Relaxed structures: HfNiSi

Films of HfNiSi with (110) faces were cut to different thicknesses. Each has the bulk's composition, and bare surfaces. Indices refer to the conventional cell of the ordered crystal (F-43m). The in-plane lattice was held at the bulk's, and all atoms relaxed.

The (110) surface of HfNiSi (F-43m), 4.0 Å film, relaxed in PBEsol (VASP):
6
Lattice="5.7203 0 0 0 4.0449 0 0 0 15.0224" pbc="T T F"
Ni 2.934 2.022 6.52
Hf 1.377 0 6.593
Si 4.27 0 6.57
Hf 4.237 2.022 8.43
Ni 0.073 0 8.502
Si 1.41 2.022 8.453

The (110) surface of HfNiSi (F-43m), 6.1 Å film, relaxed in PBEsol (VASP):
9
Lattice="5.7203 0 0 0 4.0449 0 0 0 17.0449" pbc="T T F"
Hf 1.371 0 6.464
Si 4.145 0 6.591
Ni 2.881 2.022 6.599
Ni 0.147 0 8.522
Si 1.53 2.022 8.522
Hf 4.408 2.022 8.522
Ni 2.881 2.022 10.446
Si 4.145 0 10.453
Hf 1.371 0 10.581

The (110) surface of HfNiSi (F-43m), 8.1 Å film, relaxed in PBEsol (VASP):
12
Lattice="5.7203 0 0 0 4.0449 0 0 0 19.0673" pbc="T T F"
Hf 1.357 0 6.454
Si 4.131 0 6.629
Ni 2.872 2.022 6.6
Ni 0.087 0 8.502
Si 1.489 2.022 8.464
Hf 4.366 2.022 8.561
Hf 1.506 0 10.506
Si 4.349 0 10.603
Ni 2.947 2.022 10.565
Si 1.27 2.022 12.438
Ni 0.011 0 12.468
Hf 4.217 2.022 12.613

The (110) surface of HfNiSi (F-43m), 10.1 Å film, relaxed in PBEsol (VASP):
15
Lattice="5.7203 0 0 0 4.0449 0 0 0 21.0898" pbc="T T F"
Hf 1.344 0 6.464
Si 4.122 0 6.611
Ni 2.855 2.022 6.593
Ni 0.084 0 8.513
Si 1.478 2.022 8.483
Hf 4.348 2.022 8.541
Hf 1.486 0 10.545
Si 4.34 0 10.545
Ni 2.892 2.022 10.545
Hf 4.348 2.022 12.549
Ni 0.084 0 12.577
Si 1.478 2.022 12.607
Si 4.122 0 14.479
Ni 2.855 2.022 14.496
Hf 1.344 0 14.626
